Computed properties of C8Br8O2Te2 (P-1)

C8Br8O2Te2 was modelled from C8H8O2S2 (P-1) by replacing S by Te, then replacing H by Br.

We optimised the atoms and lattice with plane-wave HSE06+D3 in VASP, keeping the symmetry. For comparison we relaxed it with r2SCAN+D3(BJ) (our DFT code).

Computing times, on virtual CPUs of a shared AMD EPYC server
Method | k-points | One run
HSE06+D3 (VASP) | 3×3×2 | not given
r2SCAN+D3(BJ) (our DFT code) | 4×3×2 | 78 s on 1 CPU
r2SCAN+D4 (VASP) | 4×3×2 | not given
TM (VASP) | 4×3×2 | not given
N12-SX (VASP) | 3×2×1 | not given
One run is the wall time to compute the 20-atom cell from scratch, at fixed geometry with those k-points, plus any analysis of its bands, orbitals and charges, which differs between methods. Semilocal runs correct the energies, forces and stresses of HSE06+D3 (VASP) for a coarse k-mesh, and a single run's time leaves them out.

An atom moved by 2.1 Å as the cell relaxed, so its bonds may not be those that it was built with. The cell's proportions changed by 111% as it relaxed. Spin-orbit coupling is left out of the properties listed below, though the crystal holds Te. The formation energy's elemental references include the Br2 molecule and diamond-cubic C. HSE06+D3 (VASP): In tests on layered crystals, this functional mostly had a layer's own lattice within 1%, but put the layers 2 to 3% too far apart. The HSE06+D3 k-mesh is coarse, which can put its gap about 0.05 eV off.

data_C8Br8O2Te2
_symmetry_space_group_name_H-M 'P-1'
_symmetry_Int_Tables_number 2
_cell_length_a 6.168
_cell_length_b 6.346
_cell_length_c 14.472
_cell_angle_alpha 94.72
_cell_angle_beta 97.77
_cell_angle_gamma 114.03
loop_
_atom_site_label
_atom_site_fract_x
_atom_site_fract_y
_atom_site_fract_z
Br1 0.2427 0.2418 0.6308
Br2 0.5719 0.6969 0.1254
Br3 0.1621 0.8439 0.0569
Br4 0.0986 0.5122 0.2148
C1 0.4888 0.0196 0.4003
C2 0.4015 0.1072 0.5631
C3 0.3933 0.1447 0.463
C4 0.3253 0.7736 0.1675
O1 0.3136 0.2771 0.4323
Te1 0.4378 0.1003 0.2627

Band gap (eV): HSE06+D3 gives 1.57, r2SCAN+D3(BJ) gives 0.81
Formation energy (eV/atom): r2SCAN+D3(BJ) gives 0.060
Volume per atom (Å³): HSE06+D3 gives 25.33, r2SCAN+D3(BJ) gives 23.46
Harmonic-mean electron mass (m_e): r2SCAN+D3(BJ) gives 4.148

In HSE06+D3 the gap is indirect. TM in the program VASP disagrees on the harmonic-mean electron mass, giving 8.900 m_e. Local-orbital PBEsol in the program CP2K disagrees on the harmonic-mean electron mass, giving 8.810 m_e.

At 0 K, rVV10 in our DFT code finds no imaginary vibration at the zone centre. In r2SCAN+D3(BJ) it is unstable against its elements.